Computed properties of Mg2ScIn3 (Cmmm)

This crystal was built from Mg2YIn3 (Cmmm) by replacing Y by Sc.

Method
VASP relaxed the cell in PBEsol, with PBE PAW potentials (Mg, Sc_sv, In_d), a 500 eV cutoff, Gaussian smearing of 0.1 eV. A copy was also relaxed with the machine-learned potential MACE-MPA-0 and r2SCAN (VASP).

Computing times, on virtual CPUs of a shared Intel Xeon server
Method | k-points | One run
PBEsol (VASP) | 9×9×9 | 42 s on 12 CPUs
r2SCAN (VASP) | 9×9×9 | 1.8 min on 16 CPUs
MACE-MPA-0 | n/a | under 1 s on 1 CPU
One run is the wall time to compute the 6-atom cell from scratch, at fixed geometry with those k-points, plus any analysis of its bands, orbitals and charges, which differs between methods.

The density of states is a broadened average over interpolated bands, and can be 20% or more from the value at the Fermi level itself.

Structure
data_Mg2ScIn3
_symmetry_space_group_name_H-M 'Cmmm'
_symmetry_Int_Tables_number 65
_cell_length_a 4.455
_cell_length_b 13.553
_cell_length_c 4.297
_cell_angle_alpha 90
_cell_angle_beta 90
_cell_angle_gamma 90
loop_
_atom_site_label
_atom_site_fract_x
_atom_site_fract_y
_atom_site_fract_z
Mg1 0 0.3319 0
Sc1 0 0 0
In1 0 0.5 0.5
In2 0 0.1662 0.5

Properties
Property | Method and value
Formation energy (eV/atom) | PBEsol gives −0.299, MACE-MPA-0 gives −0.246
Volume per atom (Å³) | PBEsol gives 21.62, MACE-MPA-0 gives 22.62, r2SCAN gives 22.06
Bulk modulus (GPa) | MACE-MPA-0 gives 52
Density of states at E_F (states/eV per atom) | PBEsol gives 0.46, r2SCAN gives 0.42

It has no band gap in PBEsol, and the states at the Fermi level are mainly Sc d and In p.

Stability
At 0 K, MACE-MPA-0 finds no imaginary vibration in a supercell of 12 atoms.